Relaxed structures from a DFT study of Ir on B's site in BN (P63/mmc)

They can include metastable forms and reference structures, such as a clean host or a free molecule. Learned potentials proposed many of the starting structures, and made any amorphous part.

A periodic cell (B47IrN48), relaxed in HSE06:
96
Lattice="3.7508 -6.4965 6.5286 -7.5016 0 6.5286 -5.001 -8.662 0" pbc="T T T"
N -3.623 -7.967 1.202
N 0 -1.434 1.403
B -1.263 -0.714 1.397
B -2.467 -7.229 1.561
B 0 -2.875 1.555
N -2.503 -1.441 1.627
N -2.498 -5.774 1.709
B -1.25 -5.051 1.676
N -1.246 -3.604 1.657
B -2.492 -2.876 1.718
B -3.741 -5.032 1.91
N -3.737 -3.59 1.863
N -5 -5.703 2.041
N 1.242 -5.059 4.8
B -3.764 -12.278 4.864
N -2.506 -11.562 4.932
N -5.001 -11.548 4.896
B -7.496 -10.102 4.912
B -5 -10.102 4.92
N -8.747 -9.383 4.885
N -6.247 -9.38 4.917
N -3.748 -9.384 4.943
B -8.742 -7.942 4.861
B -6.245 -7.936 4.926
B -1.255 -7.941 4.94
N -7.497 -7.216 4.904
N -2.501 -7.217 4.95
N -0.005 -7.222 4.898
B -7.496 -5.775 4.919
B -4.999 -5.774 4.941
B -2.502 -5.773 4.945
B -0.009 -5.778 4.869
N -6.25 -5.05 4.947
N -1.252 -5.051 4.915
B -6.25 -3.609 4.929
B -3.748 -3.607 4.946
B -1.252 -3.607 4.913
N -4.998 -2.888 4.931
N -2.498 -2.883 4.935
B -4.993 -1.449 4.876
B -2.504 -10.105 4.955
N -1.253 -9.39 4.966
B -3.752 -7.936 4.951
N -4.998 -7.216 4.962
N -3.748 -5.049 4.963
Ir -1.253 -13.306 6.967
N -2.63 -14.466 7.726
B -11.239 -9.377 7.918
B -3.787 -13.729 8.082
N -9.998 -10.113 8.121
N -6.255 -3.609 8.128
B -5.003 -2.891 8.143
N -6.256 -12.283 8.198
N -3.753 -12.277 8.234
B -7.503 -11.562 8.188
B -5.003 -11.56 8.226
N -7.5 -10.121 8.198
N -5.005 -10.116 8.245
B -8.747 -9.396 8.173
B -6.252 -9.397 8.216
N -8.728 -7.954 8.215
N -6.248 -7.952 8.209
N -3.758 -7.946 8.22
B -7.492 -7.226 8.211
B -5.005 -7.226 8.195
B -2.507 -7.229 8.224
B -0.007 -7.228 8.201
N -7.502 -5.78 8.179
N -5.009 -5.781 8.177
N -2.514 -5.786 8.203
N -0.029 -5.788 8.208
B -6.258 -5.054 8.161
B -3.76 -5.062 8.18
B -1.266 -5.065 8.213
N -3.755 -3.619 8.183
B -3.76 -9.385 8.281
N -1.258 -7.949 8.255
B -2.509 -11.534 8.437
N -2.514 -10.093 8.391
B -1.252 -9.384 8.357
B -7.48 -14.466 11.304
N -8.753 -13.755 11.273
N -6.244 -13.721 11.337
N -5.01 -7.236 11.33
N -2.496 -7.235 11.334
B -5.026 -5.805 11.3
B -8.754 -12.287 11.417
B -6.24 -12.28 11.404
N -5.001 -11.552 11.439
B -5.003 -10.109 11.444
N -3.753 -9.388 11.428
B -3.753 -7.951 11.363
B -6.262 -7.95 11.406
N -7.499 -11.564 11.468
B -7.506 -10.109 11.484
N -6.258 -9.392 11.454

A periodic cell (B47IrN48, charge +1, atomic moments summing to 0.8 μB), relaxed in r2SCAN+rVV10:
96
Lattice="3.7508 -6.4965 6.5286 -7.5016 0 6.5286 -5.001 -8.662 0" pbc="T T T"
N -3.627 -7.985 1.303
B -3.741 -9.404 1.472
N -0.003 -1.441 1.473
B -1.264 -0.737 1.481
B -2.456 -7.218 1.596
B -0.001 -2.885 1.594
N -2.496 -5.77 1.697
B -1.242 -5.046 1.687
N -1.249 -3.603 1.683
B -2.494 -2.877 1.749
N -2.507 -1.441 1.682
N -5.005 -5.683 1.849
B -3.725 -5.02 1.841
N -3.742 -3.588 1.859
B -3.768 -12.273 4.824
N -2.505 -11.553 4.846
N 1.241 -5.056 4.781
N -5.002 -11.549 4.888
B -7.497 -10.106 4.923
B -5.002 -10.103 4.915
B -2.505 -10.095 4.912
N -8.749 -9.384 4.893
N -6.248 -9.383 4.921
N -3.75 -9.383 4.929
N -1.252 -9.387 4.941
B -8.739 -7.945 4.857
B -6.246 -7.939 4.922
B -3.752 -7.936 4.945
B -1.255 -7.938 4.938
N -7.497 -7.219 4.898
N -4.999 -7.217 4.943
N -0.003 -7.22 4.9
B -7.497 -5.777 4.911
B -5 -5.775 4.946
B -2.503 -5.775 4.949
B -0.013 -5.779 4.864
N -6.252 -5.052 4.938
N -1.252 -5.053 4.918
B -6.25 -3.61 4.927
B -1.254 -3.609 4.917
N -5 -2.888 4.936
N -2.499 -2.886 4.945
B -4.992 -1.451 4.877
N -2.5 -7.218 4.95
N -3.75 -5.052 4.96
B -3.749 -3.609 4.953
Ir -1.246 -13.46 6.966
N -2.631 -14.482 7.817
B -3.802 -13.715 8.104
N -6.255 -3.608 8.147
N -6.261 -12.273 8.194
N -3.761 -12.269 8.198
B -7.507 -11.552 8.189
B -5.015 -11.546 8.211
N -9.998 -10.113 8.166
N -7.502 -10.112 8.201
N -5.008 -10.106 8.233
B -8.746 -9.391 8.195
B -6.255 -9.385 8.211
N -8.73 -7.947 8.234
N -6.249 -7.942 8.207
N -3.759 -7.937 8.217
B -7.49 -7.218 8.218
B -5.005 -7.218 8.191
B -2.509 -7.221 8.226
B -0.012 -7.223 8.23
N -7.501 -5.774 8.189
N -5.008 -5.774 8.178
N -2.514 -5.778 8.207
N -0.031 -5.78 8.222
B -6.255 -5.051 8.167
B -3.759 -5.057 8.178
B -1.271 -5.053 8.213
N -3.756 -3.614 8.194
B -5.003 -2.892 8.165
B -3.766 -9.373 8.27
N -1.259 -7.942 8.266
B -2.533 -11.517 8.352
N -2.517 -10.085 8.368
B -1.255 -9.376 8.352
B -7.469 -14.463 11.28
N -8.753 -13.73 11.297
N -6.244 -13.718 11.318
B -8.754 -12.243 11.292
N -5.007 -7.228 11.318
N -2.497 -7.228 11.325
B -5.037 -5.801 11.273
B -6.237 -12.275 11.362
N -7.501 -11.555 11.383
N -5.001 -11.551 11.423
B -7.503 -10.098 11.441
B -5.002 -10.106 11.432
N -6.255 -9.387 11.443
N -3.753 -9.385 11.425
B -3.752 -7.95 11.351
B -6.261 -7.946 11.398

A periodic cell (B47IrN48, charge -1, atomic moments summing to 0.8 μB), relaxed in r2SCAN+rVV10:
96
Lattice="3.7508 -6.4965 6.5286 -7.5016 0 6.5286 -5.001 -8.662 0" pbc="T T T"
B -1.259 -0.727 1.335
N 0.006 -1.449 1.489
B -3.716 -9.388 1.593
N -1.253 -3.614 1.615
B -2.509 -2.899 1.56
B -0.002 -2.883 1.569
B -1.266 -5.059 1.716
N -3.758 -3.611 1.657
B -2.495 -7.245 1.795
N -3.655 -8.02 1.867
N -2.507 -5.782 1.858
B -3.772 -5.059 1.895
N -5.046 -5.655 2.138
Ir -5.38 -7.463 2.9
B -7.494 -10.098 4.837
N -6.237 -9.381 4.821
B -6.262 -7.904 4.841
N 1.253 -5.053 4.841
B -3.744 -12.274 4.868
N -2.495 -11.553 4.88
N -4.995 -11.55 4.868
B -4.99 -10.107 4.884
B -2.496 -10.11 4.91
N -8.747 -9.381 4.869
N -3.74 -9.387 4.95
N -1.246 -9.386 4.886
B -1.241 -7.941 4.889
N -2.483 -7.214 4.947
N 0.008 -7.22 4.851
B -2.49 -5.771 4.943
B 0.007 -5.775 4.859
N -1.242 -5.049 4.888
B -3.743 -3.602 4.92
B -1.245 -3.606 4.868
N -4.997 -2.887 4.902
N -2.494 -2.881 4.861
B -4.997 -1.442 4.876
B -8.755 -7.934 4.966
B -3.731 -7.936 4.959
N -3.736 -5.041 5
B -6.249 -3.61 4.954
N -7.524 -7.205 5.074
N -4.975 -7.198 5.087
B -7.511 -5.771 5.056
B -4.99 -5.748 5.051
N -6.253 -5.046 5.063
N -2.554 -14.467 7.713
B -3.741 -13.721 7.971
N -9.971 -10.127 8.041
N 1.239 -7.96 7.95
B 0.002 -7.214 8.015
N -0.01 -5.77 8.022
N -6.243 -12.265 8.098
N -3.748 -12.256 8.093
B -7.489 -11.546 8.107
B -4.987 -11.543 8.1
N -7.483 -10.104 8.106
N -4.993 -10.095 8.125
N -2.501 -10.079 8.128
B -8.734 -9.384 8.1
B -6.238 -9.376 8.128
B -3.746 -9.369 8.116
B -1.247 -9.374 8.142
N -6.238 -7.932 8.149
N -3.747 -7.926 8.134
N -1.248 -7.93 8.096
B -2.495 -7.209 8.124
N -2.497 -5.767 8.136
B -3.745 -5.049 8.145
B -1.245 -5.047 8.094
N -6.246 -3.606 8.138
N -3.737 -3.611 8.118
B -4.987 -2.893 8.09
N -8.725 -7.943 8.155
B -7.492 -7.215 8.163
B -4.995 -7.207 8.153
N -7.502 -5.77 8.202
N -4.999 -5.766 8.162
B -6.255 -5.045 8.171
B -2.506 -11.522 8.277
B -7.504 -14.438 11.416
N -8.749 -13.718 11.367
B -8.75 -12.279 11.407
N -7.502 -11.552 11.433
B -7.501 -10.11 11.415
B -5.002 -10.106 11.444
N -6.25 -9.386 11.395
N -3.749 -9.387 11.425
B -6.245 -7.943 11.374
B -3.747 -7.944 11.39
N -4.996 -7.222 11.361
N -2.498 -7.221 11.396
B -4.996 -5.776 11.389
N -6.256 -13.715 11.47
B -6.255 -12.274 11.477
N -5.007 -11.545 11.512

A periodic cell (B47IrN48, charge -1, atomic moments summing to 0.8 μB), relaxed in r2SCAN+rVV10:
96
Lattice="3.7508 -6.4965 6.5286 -7.5016 0 6.5286 -5.001 -8.662 0" pbc="T T T"
N -3.623 -7.951 1.135
N 0 -1.434 1.416
B -2.471 -7.22 1.531
B -1.273 -0.715 1.478
B 0.003 -2.87 1.558
N -2.484 -5.778 1.722
B -1.247 -5.053 1.683
N -1.24 -3.606 1.658
B -2.5 -2.894 1.694
N -2.512 -1.463 1.66
B -3.759 -5.059 1.845
N -3.745 -3.607 1.781
N -4.995 -5.726 2.108
B -8.75 -7.94 4.833
N 1.24 -5.06 4.824
B -3.757 -12.278 4.889
N -5.004 -11.553 4.903
B -7.503 -10.107 4.906
B -5.004 -10.108 4.92
B -2.503 -10.114 4.943
N -8.752 -9.386 4.875
N -6.252 -9.386 4.918
N -3.753 -9.389 4.936
N -1.252 -9.391 4.917
B -6.25 -7.941 4.918
B -3.756 -7.943 4.943
B -1.256 -7.947 4.918
N -7.501 -7.22 4.889
N -2.504 -7.223 4.94
N -0.006 -7.223 4.89
B -7.499 -5.777 4.892
B -5.002 -5.782 4.93
B -2.505 -5.779 4.938
B -0.006 -5.779 4.878
N -6.252 -5.055 4.943
N -1.255 -5.055 4.919
B -6.252 -3.614 4.919
B -3.752 -3.615 4.939
B -1.254 -3.612 4.915
N -5 -2.892 4.923
N -2.502 -2.889 4.929
B -4.998 -1.451 4.863
N -2.505 -11.561 4.957
N -5.003 -7.224 4.969
N -3.751 -5.056 4.962
Ir -1.28 -13.255 6.912
N -2.618 -14.484 7.922
B -11.248 -9.355 7.897
N -9.999 -10.1 8.104
B -8.745 -9.388 8.148
N -6.248 -3.604 8.126
B -5 -2.879 8.134
B -3.776 -13.747 8.178
N -6.253 -12.279 8.18
B -7.498 -11.556 8.169
B -4.994 -11.563 8.228
N -7.496 -10.113 8.162
N -5.001 -10.114 8.222
B -6.247 -9.392 8.189
N -1.26 -7.953 8.229
N -8.725 -7.948 8.197
N -6.242 -7.947 8.188
N -3.754 -7.946 8.194
B -7.489 -7.221 8.199
B -4.998 -7.221 8.175
B -2.504 -7.228 8.202
B -0.007 -7.233 8.217
N -7.492 -5.776 8.179
N -5.003 -5.776 8.163
N -2.515 -5.783 8.182
N -0.039 -5.792 8.247
B -3.757 -5.054 8.164
B -1.265 -5.063 8.21
B -6.251 -5.048 8.158
N -3.752 -3.61 8.159
N -3.755 -12.282 8.29
B -3.752 -9.39 8.254
B -1.251 -9.395 8.305
N -2.511 -10.102 8.359
B -2.493 -11.554 8.454
N -8.749 -13.748 11.236
B -7.484 -14.457 11.278
N -6.244 -13.716 11.274
B -6.243 -12.266 11.293
N -7.478 -11.536 11.262
N -2.496 -7.233 11.319
B -5.011 -5.793 11.344
N -4.994 -11.549 11.376
B -7.497 -10.109 11.367
B -5.001 -10.107 11.397
N -6.25 -9.384 11.389
N -3.75 -9.388 11.415
B -6.256 -7.945 11.395
B -3.752 -7.948 11.366
N -5.005 -7.232 11.354
B -8.716 -12.281 11.48
